Relaxed structures: Cu2InAlO4

In Cu2InAlO4, every Al atom was replaced by Sc or Ga. Each began in the structure of Cu2InAlO4, and the atoms and the lattice relaxed within its symmetry.

Cu2InAlO4 (R-3m), relaxed in PBEsol (VASP):
{"group": "R-3m", "cell": {"a": 3.069, "c": 34.611}, "sites": [["Al", "3b", 0, 0, 0.5], ["Cu", "6c", 0, 0, 0.246], ["In", "3a", 0, 0, 0], ["O", "6c", 0, 0, 0.1927], ["O", "6c", 0, 0, 0.299]]}

Cu2InAlO4 (R-3m), relaxed in LDA (CP2K):
{"group": "R-3m", "cell": {"a": 3.042, "c": 34.463}, "sites": [["Al", "3b", 0, 0, 0.5], ["Cu", "6c", 0, 0, 0.2459], ["In", "3a", 0, 0, 0], ["O", "6c", 0, 0, 0.1926], ["O", "6c", 0, 0, 0.2988]]}

Cu2InGaO4 (R-3m), relaxed in LDA (CP2K):
{"group": "R-3m", "cell": {"a": 3.115, "c": 34.464}, "sites": [["Cu", "6c", 0, 0, 0.2471], ["Ga", "3b", 0, 0, 0.5], ["In", "3a", 0, 0, 0], ["O", "6c", 0, 0, 0.1941], ["O", "6c", 0, 0, 0.3]]}

Cu2InGaO4 (R-3m), held on the lattice of Cu2InAlO4, relaxed in PBEsol (VASP):
{"group": "R-3m", "cell": {"a": 3.069, "c": 34.611}, "sites": [["Cu", "6c", 0, 0, 0.247], ["Ga", "3b", 0, 0, 0.5], ["In", "3a", 0, 0, 0], ["O", "6c", 0, 0, 0.1944], ["O", "6c", 0, 0, 0.2996]]}
